Relaxed structures: Lu3ScS4

One point defect at a time was put into Lu3ScS4: S vacancy (next to 6 Lu); Sc vacancy. The perfect cell has 32 atoms. Its lattice was held, and the atoms relaxed.

Lu3ScS4 (Pm-3m), relaxed in r2SCAN:
{"group": "Pm-3m", "cell": {"a": 5.33}, "sites": [["Lu", "3c", 0, 0.5, 0.5], ["S", "1b", 0.5, 0.5, 0.5], ["S", "3d", 0, 0, 0.5], ["Sc", "1a", 0, 0, 0]]}

A neutral S vacancy (next to 6 Lu) in Lu3ScS4 (Pm-3m), 32-atom cell, relaxed in r2SCAN:
{"group": "Im-3m", "cell": {"a": 10.661}, "sites": [["Lu", "12d", 0, 0.25, 0.5], ["Lu", "12e", 0, 0, 0.2429], ["S", "6b", 0, 0, 0.5], ["S", "24h", 0, 0.2507, 0.2507], ["Sc", "8c", 0.25, 0.25, 0.25]]}

A neutral S vacancy (next to 6 Lu) in Lu3ScS4 (Pm-3m), 32-atom cell, relaxed in PBE:
{"group": "Im-3m", "cell": {"a": 10.701}, "sites": [["Lu", "12d", 0, 0.25, 0.5], ["Lu", "12e", 0, 0, 0.2441], ["S", "6b", 0, 0, 0.5], ["S", "24h", 0, 0.2505, 0.2505], ["Sc", "8c", 0.25, 0.25, 0.25]]}

A neutral Sc vacancy in Lu3ScS4 (Pm-3m), 32-atom cell, relaxed in r2SCAN:
{"group": "Im-3m", "cell": {"a": 10.661}, "sites": [["Lu", "24h", 0, 0.2505, 0.2505], ["S", "8c", 0.25, 0.25, 0.25], ["S", "12d", 0, 0.25, 0.5], ["S", "12e", 0, 0, 0.2518], ["Sc", "6b", 0, 0, 0.5]]}

A neutral Sc vacancy in Lu3ScS4 (Pm-3m), 32-atom cell, relaxed in PBE:
{"group": "Im-3m", "cell": {"a": 10.701}, "sites": [["Lu", "24h", 0, 0.2505, 0.2505], ["S", "8c", 0.25, 0.25, 0.25], ["S", "12d", 0, 0.25, 0.5], ["S", "12e", 0, 0, 0.2518], ["Sc", "6b", 0, 0, 0.5]]}
